Computed properties of Nb2Co4Si3 (P-3m1)

This crystal was derived from Ti2Co4Al3 (P-3m1) by replacing Ti by Nb, then replacing Al by Si.

How was it computed?
Structure relaxed by PBEsol in the program VASP. Also run on that structure: the hybrid HSE06 (our DFT code). Relaxed separately: the machine-learned potential SevenNet-l3i5 and r2SCAN (our DFT code).

Computing times, on virtual CPUs of a shared AMD EPYC server
Method | k-points | One run
PBEsol (VASP) | 9×9×4 | not given
r2SCAN (our DFT code) | 9×9×4 | 29 s on 1 CPU
HSE06 (our DFT code) | 9×9×4 | 86 s on 6 CPUs
RPA@PBEsol (VASP) | n/a | not given
SevenNet-l3i5 | n/a | under 1 s on 1 CPU
PBEsol+DMFT (w2dynamics) | 12×12×6 | not given
One run is the wall time to compute the 9-atom cell from scratch, at fixed geometry with those k-points, plus any analysis of its bands, orbitals and charges, which differs between methods. The RPA's time for a cell covers about twenty starts of its program, on the primitive cell and several k-meshes, which count as one run. DMFT's k-points and times are for primitive cells, which can have fewer atoms, and one run covers its bands and all the iterations of its loop.

A machine-learned potential finds that this structure, once disturbed, distorts and gains at least 105 meV per atom. The properties listed below are for a state with no moment on Co. HSE06 tends to make a metal's bands too wide and its moments too large, so a GGA is often nearer to measurement. The density of states is a broadened average over interpolated bands, and can be 20% or more from the value at the Fermi level itself. A review of the runs doubts the formation energy from r2SCAN (our DFT code) and HSE06 (our DFT code), as a missing or small moment may come from starting with too little spin, or none.

Where are the atoms?
Trigonal, P-3m1 (No. 164), with a = 3.967 Å, c = 8.253 Å
Si 1a (0, 0, 0), 2d (2/3, 1/3, 0.400)
Nb 2d (1/3, 2/3, 0.227)
Co 2c (0, 0, 0.357), 2d (2/3, 1/3, 0.072)

What is known of its stability?
At 0 K, PBEsol in our DFT code finds it unstable, with imaginary vibration at the zone centre (down to 167i cm⁻¹). The RPA's numerical error is about 5 meV per atom in a crystal with a clear gap and 15 in one without (40 in a magnetic metal), or at times three times that, so it doesn't resolve smaller differences. Its formation energies count from magnetic elements whose own energies can be 0.1 to 0.2 eV per atom off. In RPA@PBEsol (VASP), at the PBEsol geometry and so with some strain energy, this crystal's formation energy from the elements is −0.142 eV/atom.

What does the calculation predict?
Formation energy (eV/atom): PBEsol gives −0.337, SevenNet-l3i5 gives −0.364, r2SCAN gives −0.141
Volume per atom (Å³): PBEsol gives 12.50, SevenNet-l3i5 gives 12.78, r2SCAN gives 12.66
Density of states at E_F (states/eV per atom): PBEsol gives 0.84, HSE06 gives 0.54, r2SCAN gives 0.77
Highest phonon at Γ (cm⁻¹): SevenNet-l3i5 gives 289, r2SCAN gives 378

It has no band gap in PBEsol, and the states at the Fermi level are mainly Co d. It has none in HSE06 either. Dynamical mean-field theory (PBEsol+DMFT in w2dynamics; U = 7.3 eV and J = 0.88 eV on Co d; U = 3 eV and J = 0.48 eV on Nb d) describes the paramagnet at 600 K. Such results depend on U and J. The paramagnet is a Fermi liquid. It has a mass enhancement of 1.3 and no large unscreened d moment.